Relaxed structures: Ca2ScAg3

The amount of Pd in Ca2ScAg3 was varied, by putting it in place of one Ag atom (13-fold site) in cells of 24 and 12 atoms. In each cell the atoms and the lattice relaxed.

Ca2ScAg3 (P4/mmm), relaxed in PBEsol:
{"group": "P4/mmm", "cell": {"a": 3.511, "c": 10.896}, "sites": [["Ag", "1d", 0.5, 0.5, 0.5], ["Ag", "2h", 0.5, 0.5, 0.1384], ["Ca", "2g", 0, 0, 0.324], ["Sc", "1a", 0, 0, 0]]}

Ca2ScAg3 (P4/mmm), relaxed in HSE06:
{"group": "P4/mmm", "cell": {"a": 3.58, "c": 11.199}, "sites": [["Ag", "1d", 0.5, 0.5, 0.5], ["Ag", "2h", 0.5, 0.5, 0.1373], ["Ca", "2g", 0, 0, 0.3218], ["Sc", "1a", 0, 0, 0]]}

Ca2ScAg3 (P4/mmm), relaxed in HSE12s:
{"group": "P4/mmm", "cell": {"a": 3.602, "c": 11.21}, "sites": [["Ag", "1d", 0.5, 0.5, 0.5], ["Ag", "2h", 0.5, 0.5, 0.1372], ["Ca", "2g", 0, 0, 0.3216], ["Sc", "1a", 0, 0, 0]]}

Pd substituting for Ag (13-fold site) in Ca2ScAg3 (P4/mmm), 8.33% Pd, relaxed in r2SCAN:
{"group": "I4mm", "cell": {"a": 7.092, "c": 21.857}, "sites": [["Ag", "2a", 0, 0, 0.178], ["Ag", "2a", 0, 0, 0.5005], ["Ag", "2a", 0, 0, 0.6827], ["Ag", "2a", 0, 0, 0.8193], ["Ag", "2a", 0, 0, 0.9991], ["Ag", "4b", 0, 0.5, 0.1814], ["Ag", "4b", 0, 0.5, 0.3204], ["Ag", "4b", 0, 0.5, 0.4995], ["Ca", "8c", 0.2472, 0.2472, 0.411], ["Ca", "8c", 0.2498, 0.2498, 0.5882], ["Pd", "2a", 0, 0, 0.3136], ["Sc", "8c", 0.2441, 0.2441, 0.2517]]}

Pd substituting for Ag (13-fold site) in Ca2ScAg3 (P4/mmm), 8.33% Pd, relaxed in PBEsol:
{"group": "I4mm", "cell": {"a": 7.013, "c": 21.632}, "sites": [["Ag", "2a", 0, 0, 0.1782], ["Ag", "2a", 0, 0, 0.5006], ["Ag", "2a", 0, 0, 0.6826], ["Ag", "2a", 0, 0, 0.8194], ["Ag", "2a", 0, 0, 0.9991], ["Ag", "4b", 0, 0.5, 0.1814], ["Ag", "4b", 0, 0.5, 0.3203], ["Ag", "4b", 0, 0.5, 0.4995], ["Ca", "8c", 0.2472, 0.2472, 0.4111], ["Ca", "8c", 0.2498, 0.2498, 0.5881], ["Pd", "2a", 0, 0, 0.3139], ["Sc", "8c", 0.2445, 0.2445, 0.2517]]}

Pd substituting for Ag (13-fold site) in Ca2ScAg3 (P4/mmm), 8.33% Pd, relaxed in HSE06:
{"group": "I4mm", "cell": {"a": 7.159, "c": 22.168}, "sites": [["Ag", "2a", 0, 0, 0.1787], ["Ag", "2a", 0, 0, 0.5008], ["Ag", "2a", 0, 0, 0.6834], ["Ag", "2a", 0, 0, 0.8186], ["Ag", "2a", 0, 0, 0.9991], ["Ag", "4b", 0, 0.5, 0.182], ["Ag", "4b", 0, 0.5, 0.3197], ["Ag", "4b", 0, 0.5, 0.4996], ["Ca", "8c", 0.247, 0.247, 0.41], ["Ca", "8c", 0.2499, 0.2499, 0.5892], ["Pd", "2a", 0, 0, 0.3126], ["Sc", "8c", 0.2432, 0.2432, 0.2518]]}

Pd substituting for Ag (13-fold site) in Ca2ScAg3 (P4/mmm), 8.33% Pd, relaxed in HSE12s:
{"group": "I4mm", "cell": {"a": 7.184, "c": 22.267}, "sites": [["Ag", "2a", 0, 0, 0.1785], ["Ag", "2a", 0, 0, 0.5009], ["Ag", "2a", 0, 0, 0.6834], ["Ag", "2a", 0, 0, 0.8186], ["Ag", "2a", 0, 0, 0.9991], ["Ag", "4b", 0, 0.5, 0.182], ["Ag", "4b", 0, 0.5, 0.3198], ["Ag", "4b", 0, 0.5, 0.4996], ["Ca", "8c", 0.2469, 0.2469, 0.41], ["Ca", "8c", 0.2499, 0.2499, 0.5893], ["Pd", "2a", 0, 0, 0.3122], ["Sc", "8c", 0.2428, 0.2428, 0.2519]]}

Pd substituting for Ag (13-fold site) in Ca2ScAg3 (P4/mmm), 16.7% Pd, relaxed in r2SCAN:
12
Lattice="-3.5287 3.5287 0 -3.5287 -3.5287 0 3.5287 0 10.9316" pbc="T T T"
Sc -3.529 0 0.069
Sc 0 0 0.069
Pd -1.764 -1.764 1.408
Ag -1.764 1.764 1.556
Ca -3.529 0 3.507
Ca 0 0 3.507
Ag -1.764 1.764 5.448
Ag -1.764 -1.764 5.453
Ca -3.529 0 7.392
Ca 0 0 7.392
Ag -1.764 -1.764 9.447
Ag -1.764 1.764 9.409

Pd substituting for Ag (13-fold site) in Ca2ScAg3 (P4/mmm), 16.7% Pd, relaxed in PBEsol:
12
Lattice="-3.4911 3.4911 0 -3.4911 -3.4911 0 3.4911 0 10.8128" pbc="T T T"
Sc -3.491 0 0.066
Sc 0 0 0.066
Pd -1.746 -1.746 1.4
Ag -1.746 1.746 1.537
Ca -3.491 0 3.471
Ca 0 0 3.471
Ag -1.746 -1.746 5.394
Ag -1.746 1.746 5.389
Ca -3.491 0 7.31
Ca 0 0 7.31
Ag -1.746 -1.746 9.342
Ag -1.746 1.746 9.307

Pd substituting for Ag (13-fold site) in Ca2ScAg3 (P4/mmm), 16.7% Pd, relaxed in HSE06:
12
Lattice="-3.5656 3.5656 0 -3.5656 -3.5656 0 3.5656 0 11.0563" pbc="T T T"
Sc -3.566 0 0.073
Sc 0 0 0.073
Pd -1.783 -1.783 1.401
Ag -1.783 1.783 1.559
Ca -3.566 0 3.529
Ca 0 0 3.529
Ag -1.783 -1.783 5.519
Ag -1.783 1.783 5.51
Ca -3.566 0 7.495
Ca 0 0 7.495
Ag -1.783 1.783 9.533
Ag -1.783 -1.783 9.568

Pd substituting for Ag (13-fold site) in Ca2ScAg3 (P4/mmm), 16.7% Pd, relaxed in HSE12s:
12
Lattice="-3.5822 3.5822 0 -3.5822 -3.5822 0 3.5822 0 11.0725" pbc="T T T"
Sc -3.582 0 0.073
Sc 0 0 0.073
Pd -1.791 -1.791 1.395
Ag -1.791 1.791 1.563
Ca -3.582 0 3.531
Ca 0 0 3.531
Ag -1.791 -1.791 5.531
Ag -1.791 1.791 5.519
Ca -3.582 0 7.511
Ca 0 0 7.511
Ag -1.791 1.791 9.545
Ag -1.791 -1.791 9.581
